Crystal record: Ta4AuSiC2 (P-6m2)

The starting structure is a calculated one from the Open Quantum Materials Database.

We optimised the atoms and lattice with plane-wave r2SCAN in our DFT code, keeping the symmetry. For comparison we relaxed it with the hybrid HSE06 (our DFT code) and PBEsol (our DFT code).

Computing times, on virtual CPUs of a shared AMD EPYC server
Method | k-points | One run
r2SCAN (our DFT code) | 14×14×3 | 80 s on 1 CPU
PBEsol (our DFT code) | 14×14×3 | 35 s on 1 CPU
mBEEF (VASP) | 14×14×3 | not given
r2SCAN+SOC (our DFT code) | 14×14×3 | 3.2 min on 16 CPUs
HISS (our DFT code) | 11×11×3 | 80 s on 6 CPUs
HSE06 (our DFT code) | 11×11×3 | 83 s on 6 CPUs
One run is the wall time to compute the 8-atom cell from scratch, at fixed geometry with those k-points, plus any analysis of its bands, orbitals and charges, which differs between methods.

The formation energy's elemental references include diamond-cubic C. The resistivity is only the part that phonons cause in a perfect, ordered crystal, by the Boltzmann equation with harmonic phonons and no thermal expansion. In tests, half of 74 compounds measured 1.1 to 2 times r2SCAN's value, or 1.2 to 2.1 times PBEsol's, in part from their defects. A quarter measured more, carbides often several times as much, and a few about a third less than was computed. Spin-orbit coupling is left out, and can matter with Au or Ta: in tests with Ta, W, Re, Ir and Pt, leaving it out put the resistivity 4 to 36% low. The mean over directions is the inverse of the mean conductivity, and is near a polycrystal's value. HSE06 tends to make a metal's bands too wide and its moments too large, so a GGA is often nearer to measurement.

The crystal is hexagonal, P-6m2 (No. 187), with a = 3.202 Å, c = 12.860 Å. Its sites are C 2h (1/3, 2/3, 0.2602); Si 1b (0, 0, 1/2); Ta 2i (2/3, 1/3, 0.3545), 2g (0, 0, 0.1718); Au 1e (2/3, 1/3, 0).

Property | Method and value
Formation energy (eV/atom) | r2SCAN gives −0.544, HSE06 gives −0.579, PBEsol gives −0.547
Volume per atom (Å³) | r2SCAN gives 14.27, HSE06 gives 14.20, PBEsol gives 14.04
Resistivity from phonons at 300 K (mean over directions), in μΩ cm | r2SCAN gives 40.4, PBEsol gives 40.1
Bulk modulus (GPa) | PBEsol gives 235

It has no band gap in r2SCAN, and the states at the Fermi level are mainly Ta d. It has none in HISS or HSE06 either.

At 0 K, r2SCAN finds no imaginary vibration in a supercell of 400 atoms.